Relaxed structures: MoSTe

In a sheet of MoSTe, every Mo atom was replaced by Sn, Hf, W or Re. Each began in the structure of MoSTe, and the atoms and the in-plane lattice relaxed within its symmetry.

A sheet of MoSTe, relaxed in PBE (CP2K):
3
Lattice="-1.6917 2.9301 0 -1.6917 -2.9301 0 0 0 16.3941" pbc="T T F"
Te -1.692 -0.977 6.503
Mo 0 0 8.42
S -1.692 -0.977 9.89

A sheet of SnSTe, unstable to distortion according to a learned potential, relaxed in PBEsol (VASP):
3
Lattice="-1.7851 3.0918 0 -1.7851 -3.0918 0 0 0 16.4216" pbc="T T F"
Te -1.785 -1.031 6.137
Sn 0 0 8.586
S -1.785 -1.031 10.128

A sheet of SnSTe, unstable to distortion according to a learned potential, relaxed in PBE (CP2K):
3
Lattice="-1.8394 3.1859 0 -1.8394 -3.1859 0 0 0 16.4216" pbc="T T F"
Te -1.839 -1.062 6.066
Sn 0 0 8.621
S -1.839 -1.062 10.164

A sheet of HfSTe, relaxed in PBEsol (VASP):
3
Lattice="-1.8206 3.1534 0 -1.8206 -3.1534 0 0 0 16.4479" pbc="T T F"
Te -1.821 -1.051 6.501
Hf 0 0 8.502
S -1.821 -1.051 9.89

A sheet of WSTe, relaxed in PBEsol (VASP):
3
Lattice="-1.6582 2.872 0 -1.6582 -2.872 0 0 0 16.382" pbc="T T F"
Te -1.658 -0.957 6.498
W 0 0 8.406
S -1.658 -0.957 9.885

A sheet of WSTe, relaxed in PBE (CP2K):
3
Lattice="-1.6888 2.925 0 -1.6888 -2.925 0 0 0 16.382" pbc="T T F"
Te -1.689 -0.975 6.49
W 0 0 8.414
S -1.689 -0.975 9.885

A sheet of ReSTe, unstable to distortion according to a learned potential, relaxed in PBEsol (VASP):
3
Lattice="-1.5979 2.7676 0 -1.5979 -2.7676 0 0 0 16.3424" pbc="T T F"
Te -1.598 -0.923 6.36
Re 0 0 8.458
S -1.598 -0.923 9.91

A sheet of ReSTe, unstable to distortion according to a learned potential, relaxed in PBE (CP2K):
3
Lattice="-1.6414 2.843 0 -1.6414 -2.843 0 0 0 16.3424" pbc="T T F"
Te -1.641 -0.948 6.376
Re 0 0 8.468
S -1.641 -0.948 9.883

A sheet of HfSTe, held on the lattice of MoSTe, relaxed in PBEsol (VASP):
3
Lattice="-1.6571 2.8702 0 -1.6571 -2.8702 0 0 0 16.3941" pbc="T T F"
Te -1.657 -0.957 6.29
Hf 0 0 8.494
S -1.657 -0.957 10.03

A sheet of HfSTe, held on the lattice of MoSTe, relaxed in PBE (CP2K):
3
Lattice="-1.6917 2.9301 0 -1.6917 -2.9301 0 0 0 16.3941" pbc="T T F"
Te -1.692 -0.977 6.304
Hf 0 0 8.497
S -1.692 -0.977 10.012
